Relaxed structures: NaSb2NbO6

Hydrostatic pressure was applied to NaSb2NbO6. The atoms and the lattice relaxed at each pressure.

NaSb2NbO6 (P4mm), at 1 GPa, relaxed in PBE+D3(BJ) (GPAW) (doubtful):
{"group": "P4mm", "cell": {"a": 3.841, "c": 9.648}, "sites": [["Na", "1a", 0, 0, 0.0811], ["Nb", "1b", 0.5, 0.5, 0.2645], ["O", "1b", 0.5, 0.5, 0.0167], ["O", "1b", 0.5, 0.5, 0.455], ["O", "2c", 0, 0.5, 0.2312], ["O", "2c", 0, 0.5, 0.677], ["Sb", "1a", 0, 0, 0.5566], ["Sb", "1b", 0.5, 0.5, 0.8096]]}

NaSb2NbO6 (P4mm), at 2 GPa, relaxed in PBE+D3(BJ) (GPAW) (doubtful):
{"group": "P4mm", "cell": {"a": 3.832, "c": 9.581}, "sites": [["Na", "1a", 0, 0, 0.0799], ["Nb", "1b", 0.5, 0.5, 0.2643], ["O", "1b", 0.5, 0.5, 0.0181], ["O", "1b", 0.5, 0.5, 0.4567], ["O", "2c", 0, 0.5, 0.2315], ["O", "2c", 0, 0.5, 0.6769], ["Sb", "1a", 0, 0, 0.5549], ["Sb", "1b", 0.5, 0.5, 0.8092]]}

NaSb2NbO6 (P4mm), at 4 GPa, relaxed in PBE+D3(BJ) (GPAW) (doubtful):
{"group": "P4mm", "cell": {"a": 3.814, "c": 9.472}, "sites": [["Na", "1a", 0, 0, 0.0777], ["Nb", "1b", 0.5, 0.5, 0.2644], ["O", "1b", 0.5, 0.5, 0.0202], ["O", "1b", 0.5, 0.5, 0.4597], ["O", "2c", 0, 0.5, 0.2321], ["O", "2c", 0, 0.5, 0.6767], ["Sb", "1a", 0, 0, 0.552], ["Sb", "1b", 0.5, 0.5, 0.8084]]}
